Relaxed structures: HfTi2Si3

Hydrostatic pressure was applied to HfTi2Si3. The atoms and the lattice relaxed at each pressure.

HfTi2Si3 (Cmmm), unstable to distortion according to a learned potential, relaxed in r2SCAN (VASP):
{"group": "Cmmm", "cell": {"a": 3.705, "b": 4.407, "c": 11.376}, "sites": [["Hf", "2b", 0, 0.5, 0], ["Si", "2d", 0, 0, 0.5], ["Si", "4k", 0, 0, 0.1769], ["Ti", "4l", 0, 0.5, 0.3378]]}

HfTi2Si3 (Cmmm), at 4 GPa, relaxed in PBEsol (VASP):
{"group": "Cmmm", "cell": {"a": 3.668, "b": 4.244, "c": 11.32}, "sites": [["Hf", "2b", 0, 0.5, 0], ["Si", "2d", 0, 0, 0.5], ["Si", "4k", 0, 0, 0.1776], ["Ti", "4l", 0, 0.5, 0.3384]]}

HfTi2Si3 (Cmmm), at 4 GPa, relaxed in r2SCAN (VASP):
{"group": "Cmmm", "cell": {"a": 3.685, "b": 4.298, "c": 11.358}, "sites": [["Hf", "2b", 0, 0.5, 0], ["Si", "2d", 0, 0, 0.5], ["Si", "4k", 0, 0, 0.1769], ["Ti", "4l", 0, 0.5, 0.3379]]}

HfTi2Si3 (Cmmm), at 8 GPa, relaxed in PBEsol (VASP):
{"group": "Cmmm", "cell": {"a": 3.65, "b": 4.18, "c": 11.259}, "sites": [["Hf", "2b", 0, 0.5, 0], ["Si", "2d", 0, 0, 0.5], ["Si", "4k", 0, 0, 0.1777], ["Ti", "4l", 0, 0.5, 0.3384]]}

HfTi2Si3 (Cmmm), at 8 GPa, relaxed in r2SCAN (VASP):
{"group": "Cmmm", "cell": {"a": 3.669, "b": 4.221, "c": 11.31}, "sites": [["Hf", "2b", 0, 0.5, 0], ["Si", "2d", 0, 0, 0.5], ["Si", "4k", 0, 0, 0.1769], ["Ti", "4l", 0, 0.5, 0.338]]}

HfTi2Si3 (Cmmm), at 12 GPa, relaxed in PBEsol (VASP):
{"group": "Cmmm", "cell": {"a": 3.634, "b": 4.119, "c": 11.211}, "sites": [["Hf", "2b", 0, 0.5, 0], ["Si", "2d", 0, 0, 0.5], ["Si", "4k", 0, 0, 0.1778], ["Ti", "4l", 0, 0.5, 0.3386]]}

HfTi2Si3 (Cmmm), at 12 GPa, relaxed in r2SCAN (VASP):
{"group": "Cmmm", "cell": {"a": 3.656, "b": 4.15, "c": 11.264}, "sites": [["Hf", "2b", 0, 0.5, 0], ["Si", "2d", 0, 0, 0.5], ["Si", "4k", 0, 0, 0.177], ["Ti", "4l", 0, 0.5, 0.3381]]}
